Relaxed structures from a DFT study of interstitial Fe in BP (F-43m)

They can include metastable forms and reference structures, such as a clean host or a free molecule. Learned potentials proposed many of the starting structures, and made any amorphous part.

A periodic cell (B27FeP27, charge +2), relaxed in r2SCAN with forces of up to 0.14 eV/Å left:
55
Lattice="-6.8043 0 6.8043 0 6.8043 6.8043 -6.8043 6.8043 0" pbc="T T T"
B -0.032 2.248 2.244
B -4.573 6.79 2.24
B -2.294 4.529 2.269
P -3.424 3.4 3.399
P -5.686 5.673 3.407
P -7.958 7.941 3.407
B -2.291 2.272 4.537
B -4.553 4.533 4.537
B -0.03 4.551 4.549
B -6.811 6.818 4.529
B -2.273 6.791 4.548
B -4.617 9.006 4.547
B -9.045 4.589 4.587
P -5.689 3.404 5.665
P -7.922 5.705 5.681
P -3.427 5.667 5.668
P -10.224 7.94 5.664
P -5.704 7.934 5.704
P -7.963 10.203 5.67
B -4.573 2.251 6.798
B -6.829 4.524 6.796
B -2.271 4.556 6.801
B -9.104 6.801 6.795
B -4.545 6.802 6.807
B -0.024 6.8 6.812
B -2.28 9.044 6.809
B -6.83 9.087 6.81
B -4.582 11.348 6.806
P -7.962 3.405 7.932
P -10.223 5.663 7.929
P -5.706 5.678 7.923
P -12.501 7.931 7.927
P -7.954 7.923 7.925
P -3.428 7.934 7.947
P -10.23 10.206 7.867
P -5.696 10.201 7.945
P -7.958 12.477 7.937
B -4.589 4.583 9.022
B -9.052 9.04 9.017
B -6.828 6.801 9.084
B -2.274 6.808 9.066
B -4.558 9.073 9.081
B -6.822 11.357 9.065
P -7.962 5.664 10.198
P -10.239 7.861 10.213
P -5.694 7.937 10.2
P -12.566 10.203 10.206
Fe -10.238 10.178 10.212
P -7.896 10.201 10.22
P -10.235 12.537 10.215
B -4.578 6.813 11.358
B -6.818 9.05 11.36
P -7.954 7.924 12.479
P -10.193 10.235 12.542
P -12.507 12.481 12.478

A periodic cell (B27FeP27, charge +2, net moment 2 μB), relaxed in r2SCAN with forces of up to 0.19 eV/Å left:
55
Lattice="-6.8043 0 6.8043 0 6.8043 6.8043 -6.8043 6.8043 0" pbc="T T T"
B -0.032 2.25 2.244
B -4.573 6.792 2.243
B -2.291 4.533 2.268
P -3.424 3.4 3.4
P -5.692 5.67 3.408
P -7.96 7.937 3.407
B -2.292 2.269 4.531
B -4.555 4.532 4.531
B -0.027 4.547 4.542
B -6.825 6.804 4.526
B -2.276 6.796 4.542
B -9.024 4.605 4.561
B -4.631 8.997 4.555
P -5.691 3.401 5.664
P -7.935 5.692 5.72
P -3.425 5.668 5.664
P -10.228 7.938 5.663
P -5.715 7.916 5.722
P -7.96 10.204 5.664
B -4.573 2.252 6.783
B -6.816 4.523 6.807
B -2.275 4.55 6.783
B -9.106 6.811 6.805
B -4.546 6.795 6.807
B -0.022 6.802 6.802
B -6.837 9.083 6.808
B -2.281 9.064 6.802
B -4.567 11.346 6.802
P -10.228 10.206 7.842
P -7.96 3.405 7.942
P -10.224 5.667 7.941
P -5.695 5.674 7.946
P -12.499 7.934 7.927
P -7.958 7.931 7.946
P -3.427 7.94 7.942
P -5.692 10.201 7.942
P -7.958 12.475 7.929
B -4.566 4.539 9.012
B -2.275 6.813 9.05
B -9.089 9.065 9.012
B -6.826 6.803 9.078
B -4.558 9.072 9.072
B -6.816 11.355 9.05
P -7.961 5.667 10.205
P -10.254 7.861 10.225
P -5.692 7.939 10.206
P -12.569 10.18 10.223
P -7.887 10.23 10.224
P -10.202 12.547 10.226
Fe -10.226 10.205 10.252
B -4.572 6.809 11.345
B -6.821 9.058 11.346
P -7.958 7.934 12.475
P -10.226 10.207 12.544
P -12.498 12.476 12.475

A periodic cell (B27FeP27, charge +2, net moment 4 μB), relaxed in r2SCAN:
55
Lattice="-6.8043 0 6.8043 0 6.8043 6.8043 -6.8043 6.8043 0" pbc="T T T"
B -0.037 2.254 2.251
B -2.292 4.532 2.272
B -4.57 6.788 2.251
P -3.424 3.401 3.399
P -5.687 5.664 3.399
P -7.965 7.943 3.399
B -2.293 2.27 4.536
B -4.555 4.532 4.536
B -6.826 6.803 4.515
B -9.035 4.592 4.567
B -0.035 4.55 4.559
B -2.273 6.789 4.559
B -4.617 9.014 4.566
P -5.688 3.403 5.664
P -7.934 5.695 5.692
P -3.426 5.665 5.664
P -10.226 7.941 5.664
P -5.717 7.911 5.692
P -7.964 10.202 5.664
B -4.573 2.252 6.787
B -6.822 4.525 6.806
B -2.275 4.549 6.787
B -9.103 6.807 6.805
B -4.549 6.799 6.805
B -0.022 6.802 6.814
B -6.83 9.08 6.806
B -2.276 9.058 6.817
B -4.572 11.352 6.818
P -10.228 10.205 7.832
P -7.963 3.407 7.936
P -10.221 5.665 7.936
P -5.711 5.689 7.926
P -12.496 7.937 7.931
P -7.941 7.916 7.926
P -3.431 7.942 7.935
P -5.69 10.199 7.936
P -7.961 12.472 7.932
B -4.582 4.556 9.018
B -9.069 9.049 9.018
B -6.826 6.803 9.086
B -2.278 6.818 9.055
B -4.556 9.074 9.076
B -6.811 11.352 9.055
P -7.963 5.665 10.201
P -10.233 7.839 10.214
P -5.689 7.941 10.201
P -12.592 10.199 10.214
Fe -10.228 10.205 10.239
P -7.863 10.211 10.214
P -10.222 12.571 10.214
B -4.574 6.816 11.363
B -6.813 9.055 11.364
P -7.956 7.933 12.479
P -12.5 12.477 12.478
P -10.228 10.205 12.562

A periodic cell (B27FeP27, charge +4), relaxed in r2SCAN with forces of up to 0.15 eV/Å left:
55
Lattice="-6.8043 0 6.8043 0 6.8043 6.8043 -6.8043 6.8043 0" pbc="T T T"
B -6.804 6.802 0.004
B -4.556 6.796 2.24
P -3.402 3.4 3.415
P -5.67 5.665 3.417
P -7.938 7.941 3.417
B -2.273 2.272 4.53
B -4.532 4.528 4.53
B -6.804 6.803 4.512
B -4.604 9.003 4.548
B -4.556 0.011 4.56
B -6.792 2.245 4.558
B -9.004 4.599 4.552
B -0.012 4.556 4.559
B -2.248 6.79 4.56
P -5.667 3.404 5.681
P -7.916 5.694 5.713
P -3.406 5.661 5.681
P -10.202 7.944 5.682
P -5.691 7.914 5.712
P -7.941 10.2 5.68
B -4.554 2.249 6.799
B -6.8 4.524 6.798
B -2.25 4.551 6.798
B -9.085 6.81 6.801
B -4.524 6.795 6.8
B -6.809 9.082 6.798
P -7.941 3.408 7.943
P -10.201 5.663 7.944
P -5.688 5.683 7.933
P -12.481 7.93 7.935
P -7.92 7.922 7.933
P -3.407 7.942 7.944
P -10.206 10.205 7.867
P -5.667 10.197 7.943
P -7.932 12.478 7.936
B -6.809 2.251 9.043
B -4.564 4.565 9.011
B -2.249 6.808 9.044
B -9.049 9.039 9.008
B -6.799 11.354 9.043
B -9.074 4.532 9.06
B -6.804 6.802 9.088
B -4.535 9.072 9.06
P -7.943 5.664 10.216
P -10.209 7.857 10.226
P -5.665 7.94 10.217
P -12.549 10.202 10.23
Fe -10.206 10.204 10.239
P -7.861 10.212 10.233
P -10.205 12.551 10.226
P -7.927 7.924 12.488
P -10.205 10.206 12.55
P -12.485 12.486 12.488
B -9.056 9.054 13.598
B -11.357 11.354 13.598

A periodic cell (B27FeP27, net moment 2 μB), relaxed in r2SCAN with forces of up to 0.16 eV/Å left:
55
Lattice="-6.8043 0 6.8043 0 6.8043 6.8043 -6.8043 6.8043 0" pbc="T T T"
B -2.259 2.258 0.015
B -4.545 4.543 0.015
B -6.804 6.802 0.007
B -4.535 2.267 2.276
B -6.799 4.544 2.266
B -2.269 4.534 2.276
B -9.062 6.81 2.266
B -4.547 6.796 2.267
B -6.808 9.061 2.268
P -3.402 3.401 3.402
P -5.673 5.67 3.4
P -7.936 7.935 3.4
B -4.536 4.534 4.543
B -6.805 6.802 4.541
B -9.072 9.071 4.543
B -4.543 0.006 4.551
B -6.798 2.259 4.55
B -9.032 4.577 4.592
B -2.26 6.794 4.551
B -4.573 9.028 4.597
B -6.811 11.346 4.551
P -5.671 3.399 5.67
P -7.926 5.679 5.679
P -3.401 5.669 5.67
P -10.207 7.936 5.67
P -5.684 7.924 5.68
P -7.937 10.205 5.67
B -4.544 2.258 6.803
B -6.806 4.532 6.81
B -2.26 4.542 6.803
B -9.075 6.802 6.81
B -4.535 6.802 6.81
B -6.804 9.073 6.811
P -7.936 3.399 7.937
P -10.207 5.67 7.937
P -5.68 5.677 7.924
P -12.475 7.937 7.934
P -7.929 7.928 7.924
P -3.401 7.935 7.936
P -10.206 10.204 7.878
P -5.672 10.206 7.936
P -7.938 12.473 7.934
B -4.578 4.579 9.039
B -9.034 9.024 9.038
B -6.804 6.803 9.08
P -7.937 5.669 10.206
P -10.207 7.876 10.202
P -5.671 7.936 10.206
P -12.53 10.206 10.202
Fe -10.204 10.207 10.192
P -7.881 10.206 10.201
P -10.205 12.533 10.201
P -7.939 7.937 12.473
P -10.208 10.202 12.536
P -12.473 12.472 12.472

A periodic cell (B27FeP27, charge -2), relaxed in r2SCAN with forces of up to 0.14 eV/Å left:
55
Lattice="-6.8043 0 6.8043 0 6.8043 6.8043 -6.8043 6.8043 0" pbc="T T T"
B -2.273 2.273 0.003
B -4.53 4.526 0.003
B -6.803 6.801 0.008
B -4.537 2.264 2.274
B -6.809 4.529 2.279
B -2.266 4.536 2.273
B -9.074 6.802 2.278
B -4.535 6.802 2.278
B -6.8 9.074 2.278
P -3.402 3.4 3.402
P -5.678 5.673 3.405
P -7.932 7.932 3.404
B -6.806 2.269 4.543
B -4.538 4.536 4.546
B -11.336 6.799 4.543
B -2.269 6.803 4.543
B -9.071 9.068 4.546
B -6.8 11.333 4.543
B -9.021 4.584 4.62
B -6.805 6.803 4.552
B -4.576 9.012 4.618
P -5.673 3.402 5.677
P -7.937 5.671 5.663
P -3.403 5.671 5.675
P -10.205 7.933 5.675
P -5.672 7.937 5.661
P -7.936 10.203 5.676
B -6.809 4.55 6.807
B -9.058 6.8 6.807
B -4.551 6.808 6.805
B -11.338 9.072 6.815
B -6.801 9.058 6.808
B -9.075 11.335 6.816
P -7.931 3.404 7.927
P -10.202 5.673 7.927
P -5.674 5.672 7.92
P -12.471 7.939 7.94
P -7.936 7.935 7.924
P -3.405 7.932 7.927
P -10.209 10.205 7.923
P -5.676 10.201 7.929
P -7.942 12.469 7.941
B -4.599 4.603 9.038
B -9.018 9.005 9.045
B -6.804 6.803 9.059
P -7.933 5.671 10.206
P -10.202 7.917 10.199
P -5.673 7.931 10.206
P -12.489 10.213 10.194
Fe -10.212 10.217 10.196
P -7.925 10.197 10.2
P -10.212 12.492 10.195
P -7.943 7.942 12.47
P -10.204 10.203 12.489
P -12.468 12.465 12.469

A periodic cell (B27FeP27, charge -1, net moment 1 μB), relaxed in r2SCAN with forces of up to 0.13 eV/Å left:
55
Lattice="-6.8043 0 6.8043 0 6.8043 6.8043 -6.8043 6.8043 0" pbc="T T T"
B -2.271 2.269 0.006
B -4.534 4.532 0.006
B -6.804 6.803 0.009
B -2.268 0.001 2.269
B -4.537 2.265 2.273
B -6.801 4.538 2.268
B -2.267 4.536 2.273
B -4.536 6.8 2.269
B -6.808 9.067 2.268
P -3.402 3.4 3.4
P -5.672 5.673 3.4
P -7.936 7.932 3.4
B -4.536 4.535 4.543
B -11.344 6.806 4.549
B -6.804 6.802 4.546
B -2.265 6.798 4.549
B -9.072 9.07 4.543
B -6.8 2.261 4.551
B -9.027 4.579 4.613
B -4.581 9.026 4.613
B -6.808 11.343 4.551
P -5.669 3.401 5.674
P -7.931 5.675 5.669
P -3.402 5.667 5.673
P -10.206 7.938 5.673
P -5.678 7.93 5.668
P -7.939 10.204 5.674
B -6.805 4.541 6.805
B -9.068 6.802 6.806
B -4.541 6.803 6.806
B -11.34 9.07 6.811
B -6.803 9.064 6.805
B -9.073 11.339 6.811
P -7.936 3.404 7.928
P -10.203 5.67 7.928
P -5.676 5.673 7.924
P -12.471 7.939 7.936
P -7.932 7.932 7.924
P -3.405 7.934 7.929
P -10.206 10.205 7.912
P -5.672 10.201 7.928
P -7.941 12.47 7.936
B -4.588 4.592 9.05
B -9.021 9.013 9.05
B -6.804 6.802 9.066
P -7.935 5.672 10.205
P -10.201 7.896 10.202
P -5.673 7.933 10.205
P -12.52 10.206 10.207
Fe -10.206 10.205 10.189
P -7.892 10.203 10.207
P -10.211 12.513 10.203
P -7.943 7.939 12.474
P -10.206 10.204 12.5
P -12.47 12.47 12.474

A periodic cell (B27FeP27, charge +1, net moment 1 μB), relaxed in r2SCAN with forces of up to 0.19 eV/Å left:
55
Lattice="-6.8043 0 6.8043 0 6.8043 6.8043 -6.8043 6.8043 0" pbc="T T T"
B -0.023 2.252 2.256
B -2.289 4.535 2.277
B -4.571 6.8 2.255
P -3.424 3.4 3.398
P -5.695 5.672 3.402
P -7.957 7.934 3.402
B -2.29 2.267 4.533
B -4.558 4.535 4.533
B -0.021 4.546 4.544
B -6.826 6.803 4.537
B -2.277 6.8 4.544
B -9.054 4.579 4.599
B -4.599 9.026 4.599
P -5.695 3.402 5.66
P -7.94 5.686 5.694
P -3.426 5.671 5.66
P -10.226 7.935 5.659
P -5.713 7.919 5.694
P -7.957 10.204 5.66
B -4.573 2.252 6.783
B -6.823 4.525 6.806
B -2.275 4.55 6.784
B -9.105 6.803 6.804
B -4.548 6.803 6.805
B -0.021 6.803 6.806
B -6.829 9.081 6.806
B -2.278 9.06 6.821
B -4.57 11.349 6.821
P -10.228 10.205 7.845
P -7.956 3.403 7.943
P -10.226 5.671 7.942
P -5.698 5.675 7.929
P -12.497 7.935 7.927
P -7.955 7.93 7.929
P -3.427 7.934 7.942
P -5.697 10.203 7.943
P -7.959 12.475 7.927
B -4.58 4.561 9.009
B -9.07 9.047 9.008
B -6.826 6.803 9.075
B -2.276 6.806 9.06
B -4.559 9.071 9.081
B -6.824 11.355 9.061
P -7.956 5.67 10.202
P -10.241 7.88 10.217
P -5.696 7.935 10.202
P -12.549 10.192 10.215
Fe -10.227 10.205 10.197
P -7.906 10.217 10.215
P -10.216 12.53 10.216
B -4.571 6.806 11.348
B -6.826 9.059 11.349
P -7.961 7.935 12.478
P -12.496 12.474 12.478
P -10.229 10.204 12.551

A periodic cell (B27FeP27, charge +1, net moment 3 μB), relaxed in r2SCAN:
55
Lattice="-6.8043 0 6.8043 0 6.8043 6.8043 -6.8043 6.8043 0" pbc="T T T"
B -0.037 2.251 2.254
B -2.292 4.532 2.27
B -4.575 6.787 2.254
P -3.424 3.4 3.397
P -5.693 5.668 3.401
P -7.959 7.937 3.401
B -2.292 2.269 4.537
B -4.555 4.533 4.538
B -0.035 4.546 4.549
B -6.826 6.803 4.535
B -2.277 6.788 4.547
B -9.025 4.606 4.564
B -4.627 9.001 4.564
P -5.692 3.403 5.665
P -7.94 5.689 5.704
P -3.425 5.668 5.665
P -10.227 7.938 5.664
P -5.711 7.917 5.704
P -7.96 10.203 5.665
B -4.572 2.253 6.79
B -6.82 4.528 6.814
B -2.276 4.547 6.79
B -9.102 6.809 6.814
B -4.55 6.797 6.814
B -0.021 6.803 6.804
B -6.831 9.078 6.815
B -2.28 9.063 6.807
B -4.568 11.347 6.807
P -10.228 10.204 7.843
P -7.963 3.401 7.935
P -10.228 5.665 7.934
P -5.698 5.677 7.933
P -12.499 7.935 7.928
P -7.954 7.929 7.933
P -3.423 7.94 7.934
P -5.69 10.205 7.935
P -7.958 12.475 7.927
B -4.578 4.556 9.034
B -9.073 9.051 9.034
B -6.826 6.803 9.082
B -2.272 6.818 9.058
B -4.556 9.073 9.074
B -6.811 11.355 9.058
P -7.962 5.665 10.2
P -10.248 7.849 10.212
P -5.69 7.94 10.2
P -12.581 10.188 10.212
Fe -10.228 10.205 10.237
P -7.874 10.222 10.212
P -10.209 12.561 10.212
B -4.571 6.817 11.352
B -6.813 9.059 11.353
P -7.959 7.935 12.466
P -10.228 10.205 12.533
P -12.499 12.475 12.466

A periodic cell (B27FeP27, charge +3, net moment 1 μB), relaxed in r2SCAN:
55
Lattice="-6.8043 0 6.8043 0 6.8043 6.8043 -6.8043 6.8043 0" pbc="T T T"
B -0.033 2.247 2.242
B -4.574 6.784 2.239
B -2.291 4.53 2.262
P -3.424 3.401 3.403
P -5.688 5.662 3.41
P -7.965 7.943 3.409
B -2.294 2.274 4.532
B -4.553 4.528 4.532
B -9.03 4.612 4.541
B -6.827 6.803 4.509
B -4.627 8.988 4.529
B -0.033 4.552 4.552
B -2.271 6.783 4.551
P -5.686 3.403 5.675
P -7.932 5.694 5.71
P -3.426 5.662 5.674
P -10.226 7.943 5.673
P -5.718 7.915 5.709
P -7.965 10.203 5.675
B -4.574 2.25 6.796
B -6.82 4.524 6.8
B -2.275 4.551 6.797
B -9.105 6.809 6.799
B -4.546 6.799 6.798
B -0.022 6.803 6.806
B -6.831 9.083 6.799
B -2.275 9.057 6.795
B -4.573 11.353 6.794
P -7.959 3.407 7.942
P -10.223 5.662 7.941
P -5.699 5.683 7.938
P -12.499 7.931 7.934
P -7.951 7.926 7.938
P -3.429 7.944 7.941
P -10.229 10.205 7.863
P -5.692 10.2 7.941
P -7.959 12.479 7.934
B -4.577 4.565 9.024
B -2.275 6.82 9.046
B -9.076 9.04 9.022
B -6.817 11.358 9.046
B -6.826 6.803 9.083
B -4.557 9.076 9.066
P -7.961 5.662 10.206
P -10.238 7.836 10.219
P -5.691 7.944 10.206
P -12.58 10.2 10.218
P -7.876 10.213 10.223
P -10.22 12.569 10.219
Fe -10.226 10.198 10.253
B -4.577 6.822 11.354
B -6.815 9.053 11.356
P -7.953 7.926 12.48
P -10.22 10.212 12.549
P -12.505 12.483 12.48

A periodic cell (B27FeP27, charge +3, net moment 3 μB), relaxed in r2SCAN with forces of up to 0.18 eV/Å left:
55
Lattice="-6.8043 0 6.8043 0 6.8043 6.8043 -6.8043 6.8043 0" pbc="T T T"
B -0.036 2.252 2.243
B -4.571 6.791 2.242
B -2.291 4.533 2.265
P -3.424 3.401 3.401
P -5.687 5.665 3.409
P -7.965 7.941 3.409
B -2.294 2.271 4.529
B -4.554 4.531 4.53
B -0.03 4.548 4.548
B -6.826 6.803 4.512
B -2.276 6.795 4.549
B -9.03 4.595 4.555
B -4.624 9.01 4.553
P -5.688 3.403 5.667
P -7.932 5.697 5.711
P -3.427 5.664 5.667
P -10.226 7.942 5.667
P -5.719 7.91 5.711
P -7.964 10.203 5.667
B -4.573 2.252 6.785
B -6.818 4.521 6.801
B -2.275 4.55 6.784
B -9.108 6.809 6.8
B -4.545 6.796 6.8
B -0.022 6.803 6.805
B -6.834 9.085 6.801
B -2.278 9.06 6.805
B -4.57 11.349 6.805
P -10.228 10.205 7.842
P -7.962 3.407 7.942
P -10.222 5.664 7.942
P -5.706 5.686 7.94
P -12.499 7.935 7.933
P -7.946 7.919 7.94
P -3.43 7.941 7.943
P -5.691 10.198 7.942
P -7.958 12.475 7.933
B -4.571 4.543 9.012
B -2.277 6.814 9.047
B -9.08 9.063 9.01
B -6.813 11.354 9.047
B -6.826 6.803 9.082
B -4.557 9.073 9.07
P -7.964 5.665 10.208
P -10.244 7.848 10.223
P -5.689 7.941 10.209
P -12.585 10.19 10.222
P -7.871 10.22 10.223
P -10.212 12.562 10.224
Fe -10.227 10.203 10.251
B -4.572 6.811 11.353
B -6.818 9.057 11.353
P -7.957 7.933 12.482
P -12.5 12.477 12.482
P -10.227 10.206 12.561

A periodic cell (B27FeP27, charge +3, net moment 5 μB), relaxed in r2SCAN:
55
Lattice="-6.8043 0 6.8043 0 6.8043 6.8043 -6.8043 6.8043 0" pbc="T T T"
B -2.269 2.247 0.021
B -0.039 2.254 2.251
B -2.292 4.532 2.269
B -4.575 6.79 2.252
P -3.424 3.401 3.401
P -5.686 5.663 3.404
P -7.966 7.943 3.404
B -2.293 2.272 4.533
B -4.555 4.53 4.533
B -6.826 6.803 4.512
B -9.053 4.567 4.581
B -0.036 4.555 4.558
B -2.266 6.787 4.56
B -4.599 9.039 4.581
P -5.69 3.403 5.663
P -7.94 5.695 5.688
P -3.426 5.662 5.664
P -10.226 7.943 5.663
P -5.712 7.912 5.687
P -7.963 10.202 5.663
B -4.576 2.254 6.79
B -6.825 4.522 6.797
B -2.272 4.547 6.79
B -9.109 6.805 6.799
B -4.543 6.8 6.799
B -0.022 6.803 6.817
B -6.827 9.083 6.797
B -4.578 11.359 6.825
P -10.228 10.204 7.838
P -7.963 3.408 7.939
P -10.222 5.667 7.942
P -5.72 5.698 7.91
P -12.499 7.938 7.938
P -7.931 7.907 7.91
P -3.43 7.939 7.942
P -5.689 10.198 7.939
P -7.958 12.471 7.937
B -4.605 4.576 9.021
B -9.046 9.029 9.021
B -6.826 6.803 9.083
B -2.273 6.816 9.056
B -4.556 9.073 9.072
B -6.809 11.352 9.055
P -7.964 5.663 10.202
P -10.22 7.831 10.206
P -5.688 7.942 10.202
P -12.603 10.214 10.2
Fe -10.228 10.205 10.214
P -7.853 10.196 10.201
P -10.236 12.579 10.206
B -4.582 6.818 11.364
B -6.812 9.05 11.362
P -7.953 7.931 12.486
P -12.504 12.479 12.486
P -10.228 10.205 12.596

A periodic cell (B64FeP64, net moment 2 μB), relaxed in r2SCAN:
129
Lattice="-9.0723 0 9.0723 0 9.0723 9.0723 -9.0723 9.0723 0" pbc="T T T"
B -4.524 4.526 0.015
B -6.814 6.816 0.014
B -4.536 2.268 2.267
B -6.804 4.536 2.268
B -9.073 6.804 2.268
B -4.536 6.804 2.268
B -6.805 9.074 2.268
P -3.401 3.401 3.4
P -5.67 5.669 3.4
P -7.938 7.938 3.402
P -10.206 10.207 3.398
B -4.524 0.014 4.526
B -6.803 2.268 4.536
B -2.267 2.268 4.535
B -9.072 4.536 4.536
B -4.536 4.536 4.534
B -0.012 4.526 4.526
B -11.328 6.815 4.528
B -6.804 6.803 4.535
B -2.267 6.803 4.536
B -9.072 9.073 4.535
B -4.536 9.073 4.535
B -6.815 11.329 4.528
P -5.67 3.402 5.668
P -7.938 5.669 5.668
P -3.402 5.67 5.667
P -10.201 7.942 5.669
P -5.67 7.938 5.668
P -12.47 10.212 5.668
P -7.941 10.201 5.669
P -10.21 12.472 5.668
B -6.815 0.015 6.816
B -9.073 2.269 6.803
B -4.537 2.27 6.803
B -11.327 4.526 6.816
B -6.804 4.536 6.802
B -2.27 4.537 6.803
B -9.072 6.803 6.803
B -4.537 6.803 6.802
B -0.014 6.815 6.814
B -11.336 9.078 6.802
B -6.803 9.071 6.803
B -2.269 9.073 6.803
B -9.077 11.336 6.802
B -4.526 11.327 6.814
B -13.565 6.848 6.852
B -6.847 13.565 6.854
P -7.938 3.402 7.937
P -10.202 5.668 7.942
P -5.67 5.67 7.936
P -7.936 7.936 7.936
P -3.403 7.937 7.936
P -14.744 10.212 7.942
P -10.205 10.205 7.939
P -5.669 10.202 7.941
P -12.475 12.474 7.937
P -10.212 14.744 7.94
P -12.459 7.954 7.954
P -7.955 12.459 7.955
B -11.341 2.269 9.07
B -6.804 2.27 9.072
B -9.071 4.537 9.072
B -4.537 4.537 9.071
B -11.335 6.804 9.077
B -6.803 6.803 9.072
B -2.27 6.804 9.072
B -13.61 9.079 9.078
B -9.071 9.07 9.071
B -4.537 9.072 9.072
B 0 9.072 9.07
B -11.341 11.34 9.071
B -6.804 11.335 9.077
B -9.079 13.612 9.078
P -10.206 3.401 10.205
P -12.469 5.669 10.21
P -7.942 5.669 10.202
P -14.744 7.943 10.211
P -10.205 7.938 10.207
P -5.669 7.942 10.202
P -17.012 10.207 10.205
P -12.473 10.206 10.208
P -7.939 10.204 10.205
P -3.4 10.206 10.204
P -14.744 12.472 10.203
P -10.206 12.472 10.207
P -5.668 12.47 10.209
P -12.473 14.744 10.202
P -7.941 14.744 10.211
P -10.207 17.011 10.205
B -9.07 2.271 11.341
B -11.339 4.537 11.34
B -6.814 4.528 11.326
B -9.076 6.804 11.337
B -4.528 6.814 11.327
B -11.34 9.07 11.342
B -6.804 9.077 11.336
B -2.27 9.071 11.341
B -13.61 11.336 11.336
B -9.072 11.34 11.342
B -11.335 13.612 11.335
P -14.743 14.742 12.408
P -10.209 5.667 12.471
P -12.475 7.936 12.476
P -7.952 7.952 12.461
P -14.745 10.204 12.472
P -10.207 10.205 12.476
P -5.667 10.21 12.47
P -17.008 12.475 12.474
P -12.46 12.461 12.459
P -7.938 12.474 12.475
P -10.203 14.745 12.472
P -12.475 17.008 12.474
B -6.849 6.849 13.568
B -9.076 9.077 13.61
B -11.337 11.337 13.609
B -13.564 13.563 13.567
P -10.21 7.942 14.744
P -12.471 10.203 14.743
P -7.942 10.21 14.744
P -14.743 12.407 14.745
P -10.204 12.471 14.744
P -17.079 14.742 14.744
Fe -14.742 14.746 14.742
P -12.406 14.743 14.745
P -14.74 17.082 14.744
P -10.207 10.206 17.01
P -12.475 12.474 17.01
P -17.01 17.01 17.01
P -14.742 14.741 17.082

A periodic cell (B64FeP64, charge -1, net moment 1 μB), relaxed in r2SCAN:
129
Lattice="-9.0723 0 9.0723 0 9.0723 9.0723 -9.0723 9.0723 0" pbc="T T T"
B -2.27 2.27 -0.002
B -4.529 4.53 0.009
B -6.811 6.811 0.009
B -4.536 2.268 2.268
B -6.804 4.537 2.266
B -2.268 4.537 2.268
B -9.073 6.805 2.268
B -6.804 9.073 2.267
P -3.402 3.401 3.402
P -5.67 5.67 3.4
P -7.939 7.938 3.402
P -10.206 10.206 3.4
B -4.529 0.01 4.528
B -9.073 4.535 4.536
B -4.536 4.537 4.536
B -0.009 4.53 4.528
B -11.331 6.812 4.529
B -6.804 6.805 4.536
B -9.073 9.073 4.538
B -11.34 11.34 4.538
B -6.811 11.331 4.527
P -5.671 3.401 5.669
P -7.939 5.67 5.669
P -3.401 5.671 5.669
P -10.204 7.94 5.67
P -5.669 7.939 5.669
P -12.471 10.208 5.67
P -7.942 10.203 5.67
P -10.208 12.471 5.67
B -6.813 0.01 6.812
B -9.072 2.269 6.804
B -4.537 2.269 6.804
B -11.331 4.528 6.814
B -6.805 4.537 6.804
B -2.268 4.537 6.805
B -9.071 6.805 6.805
B -4.536 6.806 6.804
B -0.008 6.813 6.812
B -11.336 9.078 6.806
B -6.804 9.073 6.804
B -2.268 9.072 6.804
B -9.078 11.336 6.806
B -4.528 11.331 6.813
B -13.56 6.853 6.856
B -6.854 13.562 6.853
P -7.937 3.403 7.939
P -10.204 5.67 7.942
P -5.67 5.671 7.938
P -7.938 7.939 7.938
P -3.402 7.937 7.94
P -12.462 7.95 7.948
P -14.741 10.207 7.942
P -10.206 10.205 7.938
P -5.67 10.204 7.943
P -12.475 12.474 7.938
P -7.951 12.462 7.948
P -10.207 14.741 7.941
B -6.802 2.269 9.072
B -9.072 4.539 9.073
B -4.536 4.537 9.073
B -11.336 6.808 9.077
B -6.805 6.806 9.073
B -13.606 9.077 9.075
B -9.073 9.074 9.073
B -4.538 9.072 9.073
B -11.34 11.341 9.073
B -6.807 11.338 9.077
B -9.076 13.607 9.076
B -11.34 15.875 9.072
P -10.205 3.4 10.206
P -12.47 5.67 10.208
P -7.942 5.67 10.204
P -14.742 7.943 10.207
P -10.206 7.938 10.205
P -5.671 7.942 10.205
P -17.011 10.206 10.205
P -12.474 10.205 10.204
P -7.939 10.206 10.205
P -3.401 10.205 10.206
P -14.742 12.471 10.204
P -10.206 12.474 10.205
P -5.67 12.469 10.207
P -12.471 14.742 10.204
P -7.942 14.742 10.208
P -10.206 17.011 10.206
B -6.812 4.53 11.331
B -13.608 6.806 11.339
B -9.078 6.808 11.335
B -4.53 6.812 11.331
B -11.339 9.074 11.339
B -6.808 9.078 11.335
B -18.142 11.343 11.342
B -13.606 11.336 11.335
B -9.074 11.34 11.34
B -11.336 13.608 11.336
B -11.343 18.142 11.343
P -14.743 14.741 12.42
P -10.209 5.67 12.469
P -12.474 7.939 12.473
P -7.95 7.949 12.462
P -14.742 10.203 12.469
P -10.205 10.205 12.474
P -5.671 10.208 12.469
P -17.007 12.476 12.476
P -12.462 12.462 12.463
P -7.938 12.474 12.473
P -10.203 14.742 12.47
P -12.478 17.007 12.476
B -11.34 6.807 13.608
B -6.858 6.858 13.564
B -13.607 9.074 13.608
B -9.076 9.076 13.606
B -11.335 11.336 13.606
B -6.806 11.34 13.608
B -13.558 13.557 13.568
P -10.207 7.942 14.743
P -12.469 10.204 14.744
P -7.943 10.207 14.743
P -14.742 12.416 14.743
P -10.204 12.47 14.744
P -17.068 14.743 14.743
Fe -14.743 14.747 14.737
P -12.417 14.741 14.745
P -14.744 17.068 14.742
P -10.206 10.206 17.011
P -12.477 12.475 17.01
P -17.008 17.008 17.009
P -14.742 14.742 17.063
B -9.07 9.071 18.142
